Tetragonal Zn2SnSiN4 from first principles

The starting structure is a calculated one from the Open Quantum Materials Database.

Our DFT code relaxed the cell in r2SCAN, with our DFT code's soft PAW datasets, plane waves to 500 eV, Gaussian smearing of 0.02 eV. That geometry also served for the hybrid HSE06 (VASP).

Computing times, on virtual CPUs of a shared AMD EPYC server
Method | k-points | One run
r2SCAN (our DFT code) | 7×7×7 | 60 s on 1 CPU
r2SCAN+D3(BJ) (our DFT code) | 7×7×7 | 33 s on 1 CPU
HLE17 (VASP) | 7×7×7 | not given
HSE06 (VASP) | 4×4×4 | not given
DD-RSH-CAM+SOC (our DFT code) | 4×4×4 | 5.1 min on 2 CPUs
One run is the wall time to compute the 8-atom cell from scratch, at fixed geometry with those k-points, plus any analysis of its bands, orbitals and charges, which differs between methods. One run of DD-RSH-CAM+SOC (our DFT code) leaves out the run for its permittivity.

For the thermal conductivity, force constants were fitted to randomly displaced supercells, with k-meshes of their own, for the phonons' Boltzmann equation with three-phonon, four-phonon and isotope scattering. The crystal is perfect, ordered and at its 0 K volume, and conduction and scattering by electrons are left out. With r2SCAN or PBEsol, half of about 90 measured crystals came within a fifth and nine in ten within a factor of 2, not counting the softest and most anharmonic, for which no value is given. A random alloy can conduct several times less than an ordered one, and tens of times less if its masses differ widely. A learned potential lacks long-range dipole forces, and is typically 10 to 25% from DFT.

Method | Band gap (eV) | Formation energy (eV/atom) | Volume per atom (Å³) | Mean lattice thermal conductivity at 300 K (W/(m K))
r2SCAN | 1.84 | −0.500 | 11.76 | 40.5
HSE06 | 2.79 | n/a | n/a | n/a

In r2SCAN the gap is indirect; the valence edge is mainly N p. Local-orbital BLYP in the program SIESTA disagrees on the volume per atom, giving 12.66 Å³.

At 0 K, r2SCAN finds no imaginary vibration at the zone centre.

The crystal is tetragonal (I-4). Its primitive cell in JSON:
{"lattice_angstrom": [[-2.2944, 2.2944, 4.4679], [2.2944, -2.2944, 4.4679], [2.2944, 2.2944, -4.4679]], "species": ["N", "N", "N", "N", "Si", "Zn", "Zn", "Sn"], "fractional": [[0.6428, 0.1388, 0.0565], [0.8612, 0.9177, 0.504], [0.0823, 0.5864, 0.9435], [0.4136, 0.3572, 0.496], [0.75, 0.25, 0.5], [0.0, 0.0, 0.0], [0.25, 0.75, 0.5], [0.5, 0.5, 0.0]]}